Relaxed structures: Zn3P2

Hydrostatic pressure was applied to Zn3P2. The atoms and the lattice relaxed at each pressure.

Zn3P2 (Ia-3), at 5 GPa, relaxed in r2SCAN (VASP):
{"group": "Ia-3", "cell": {"a": 11.13}, "sites": [["P", "8a", 0, 0, 0], ["P", "24d", 0, 0.25, 0.2591], ["Zn", "48e", 0.11, 0.1418, 0.6203]]}

Zn3P2 (Ia-3), at 5 GPa, relaxed in PBEsol (VASP):
{"group": "Ia-3", "cell": {"a": 11.068}, "sites": [["P", "8a", 0, 0, 0], ["P", "24d", 0, 0.25, 0.258], ["Zn", "48e", 0.1116, 0.14, 0.6207]]}

Zn3P2 (Ia-3), at 10 GPa, relaxed in r2SCAN (VASP):
{"group": "Ia-3", "cell": {"a": 10.961}, "sites": [["P", "8a", 0, 0, 0], ["P", "24d", 0, 0.25, 0.2575], ["Zn", "48e", 0.1116, 0.1401, 0.6206]]}

Zn3P2 (Ia-3), at 10 GPa, relaxed in PBEsol (VASP):
{"group": "Ia-3", "cell": {"a": 10.904}, "sites": [["P", "8a", 0, 0, 0], ["P", "24d", 0, 0.25, 0.2566], ["Zn", "48e", 0.1129, 0.1385, 0.6212]]}

Zn3P2 (Ia-3), at 15 GPa, relaxed in r2SCAN (VASP):
{"group": "Ia-3", "cell": {"a": 10.822}, "sites": [["P", "8a", 0, 0, 0], ["P", "24d", 0, 0.25, 0.2568], ["Zn", "48e", 0.1123, 0.1388, 0.6213]]}

Zn3P2 (Ia-3), at 15 GPa, relaxed in PBEsol (VASP):
{"group": "Ia-3", "cell": {"a": 10.766}, "sites": [["P", "8a", 0, 0, 0], ["P", "24d", 0, 0.25, 0.2547], ["Zn", "48e", 0.1145, 0.1372, 0.6213]]}

Zn3P2 (Ia-3), at 20 GPa, relaxed in r2SCAN (VASP):
{"group": "Ia-3", "cell": {"a": 10.702}, "sites": [["P", "8a", 0, 0, 0], ["P", "24d", 0, 0.25, 0.2553], ["Zn", "48e", 0.1136, 0.1378, 0.6214]]}

Zn3P2 (Ia-3), at 20 GPa, relaxed in PBEsol (VASP):
{"group": "Ia-3", "cell": {"a": 10.645}, "sites": [["P", "8a", 0, 0, 0], ["P", "24d", 0, 0.25, 0.2526], ["Zn", "48e", 0.1162, 0.1361, 0.6213]]}
